Computed properties of RbAlS2 (C2)

The starting structure is a calculated one from the Alexandria database (agm003034064).

Our DFT code relaxed the cell in r2SCAN, with our DFT code's soft PAW datasets, plane waves to 500 eV, Gaussian smearing of 0.02 eV. A copy was also relaxed with PBEsol (our DFT code) and the machine-learned potential PET-OMat-S+D3(BJ).

Computing times, on virtual CPUs of a shared AMD EPYC server
Method | k-points | One run
r2SCAN (our DFT code) | 4×4×5 | 66 s on 1 CPU
r2SCAN (VASP) | 4×4×5 | not given
PBEsol (our DFT code) | 4×4×5 | 36 s on 1 CPU
OFR2 (VASP) | 4×4×5 | not given
mBJ (VASP) | 4×4×5 | not given
HSE06 (our DFT code) | 2×2×3 | 42 s on 1 CPU
revPBE0 (our DFT code) | 2×2×3 | 44 s on 1 CPU
PET-OMat-S+D3(BJ) | n/a | under 1 s on 1 CPU
One run is the wall time to compute the 8-atom cell from scratch, at fixed geometry with those k-points, plus any analysis of its bands, orbitals and charges, which differs between methods.

The formation energy's elemental references include the S8 molecule.

The crystal is monoclinic (C2). Its primitive cell in extended XYZ format, in Å:
8
Lattice="6.1981 -3.6058 0.1007 6.1981 3.6058 0.1007 -0.905 0 5.7626" pbc="T T T"
Al 6.198 0.686 0.101
Al 5.746 0.694 2.982
S 6.688 1.952 4.605
S 4.803 1.952 1.359
S 7.235 -0.445 1.746
S 4.257 -0.445 4.218
Rb 1.926 -0.056 1.684
Rb 9.566 -0.056 4.28

Property | Method and value
Formation energy (eV/atom) | r2SCAN gives −1.517, PBEsol gives −1.300, PET-OMat-S+D3(BJ) gives −1.364
Bulk modulus (GPa) | PBEsol gives 16, PET-OMat-S+D3(BJ) gives 13
Shear modulus (GPa) | PBEsol gives 6, PET-OMat-S+D3(BJ) gives 5

At 0 K, PBEsol finds no imaginary vibration at the zone centre, though PET-OMat-S+D3(BJ) finds a vibration that is very soft or unstable.